Computed properties of Hf4ZrC4O (R3m)

Hf4ZrC4O was derived from Hf4ZrC4N (R3m; itself made from HfC by substitution) by replacing N by O.

Structure relaxed by PBE in the program VASP. Relaxed separately: the machine-learned potential MACE-MPA-0.

Computing times, on virtual CPUs of a shared server
Method | k-points | One run
PBE (VASP) | 11×11×11 | 2.6 min on 6 CPUs
MACE-MPA-0 | n/a | under 1 s on 1 CPU
One run is the wall time to compute the 10-atom cell from scratch, at fixed geometry with those k-points, plus any analysis of its bands, orbitals and charges, which differs between methods.

The density of states is a broadened average over interpolated bands, and can be 20% or more from the value at the Fermi level itself. The formation energy's elemental references include diamond-cubic C.

data_Hf4ZrC4O
_symmetry_space_group_name_H-M 'R3m'
_symmetry_Int_Tables_number 160
_cell_length_a 3.292
_cell_length_b 3.292
_cell_length_c 40.154
_cell_angle_alpha 90
_cell_angle_beta 90
_cell_angle_gamma 120
loop_
_atom_site_label
_atom_site_fract_x
_atom_site_fract_y
_atom_site_fract_z
C1 0 0 0.2984
C2 0 0 0.5007
C3 0 0 0.0998
C4 0 0 0.6995
O1 0 0 0.9016
Zr1 0 0 0.1974
Hf1 0 0 0.001
Hf2 0 0 0.6027
Hf3 0 0 0.799
Hf4 0 0 0.4

Property | PBE | MACE-MPA-0
Formation energy (eV/atom) | −1.339 | −1.379
Volume per atom (Å³) | 12.57 | 12.53
Bulk modulus (GPa) | n/a | 256
Density of states at E_F (states/eV per atom) | 0.28 | n/a

It has no band gap in PBE, and the states at the Fermi level are mainly Hf d, Zr d and C p.

At 0 K, MACE-MPA-0 finds no imaginary vibration in a supercell of 40 atoms.